Relaxed structures: Cu2HgSnS2Se2

The Cu and Hg atoms of Cu2HgSnS2Se2 were arranged in different patterns on the sites that they share. All patterns used one cell of 16 atoms with 6 of these sites, and the atoms and the lattice relaxed.

Cu2HgSnS2Se2 (Fmm2), relaxed in PBEsol (Quantum ESPRESSO):
{"group": "Fmm2", "cell": {"a": 8.02, "b": 8.024, "c": 11.163}, "sites": [["Cu", "8b", 0.25, 0.25, 0.0003], ["Hg", "4a", 0, 0, 0.2312], ["S", "8c", 0, 0.2408, 0.5954], ["Se", "8d", 0.2456, 0, 0.8816], ["Sn", "4a", 0, 0, 0.7341]]}

Cu2HgSnS2Se2 (C2), relaxed in r2SCAN (VASP):
{"group": "C2", "cell": {"a": 7.972, "b": 11.427, "c": 5.665, "beta": 134.58}, "sites": [["Cu", "2a", 0, 0.7739, 0], ["Cu", "2b", 0, 0.4959, 0.5], ["Hg", "2b", 0, 0.0066, 0.5], ["S", "4c", 0.2385, 0.3824, 0.9612], ["Se", "4c", 0.2104, 0.6385, 0.4679], ["Sn", "2a", 0, 0.2618, 0]]}

Cu2HgSnS2Se2 (C2), relaxed in PBEsol (Quantum ESPRESSO):
{"group": "C2", "cell": {"a": 7.909, "b": 11.336, "c": 5.624, "beta": 134.6}, "sites": [["Cu", "2a", 0, 0.7736, 0], ["Cu", "2b", 0, 0.4955, 0.5], ["Hg", "2b", 0, 0.0068, 0.5], ["S", "4c", 0.2417, 0.3835, 0.9612], ["Se", "4c", 0.206, 0.6376, 0.4615], ["Sn", "2a", 0, 0.2618, 0]]}

Cu2HgSnS2Se2 (Ama2), relaxed in PBEsol (Quantum ESPRESSO):
{"group": "Ama2", "cell": {"a": 7.857, "b": 8.034, "c": 11.348}, "sites": [["Cu", "4a", 0, 0, 0.7448], ["Cu", "4b", 0.25, 0.2647, 0.9747], ["Hg", "4a", 0, 0, 0.258], ["S", "8c", 0.0107, 0.2267, 0.8651], ["Se", "4b", 0.25, 0.0225, 0.1012], ["Se", "4b", 0.25, 0.4821, 0.1214], ["Sn", "4b", 0.25, 0.2436, 0.4895]]}

Cu2HgSnS2Se2 (P1), relaxed in PBEsol (Quantum ESPRESSO):
16
Lattice="-0.0008 -4.0203 -5.6245 -0.0132 -3.9891 5.6021 -7.9745 -0.0139 0.0089" pbc="T T T"
Sn -7.951 -3.985 -2.604
Cu -4.071 -3.939 -2.52
S -2.135 -4.171 -1.339
S -5.909 -4.017 -1.178
Cu -5.854 -2.048 -0.127
Cu -5.921 -5.972 -0.018
Cu -2.093 -5.97 0.026
Hg -2.06 -2.109 0.133
Se -0.013 -6.042 1.241
Se -4.016 -6.137 1.45
Se -7.738 -1.978 1.408
Se -4.196 -1.828 1.601
Sn -4.037 -4.033 2.908
Hg -7.933 -4.11 3.003
S -2.078 -3.845 4.408
S -5.892 -3.979 4.533
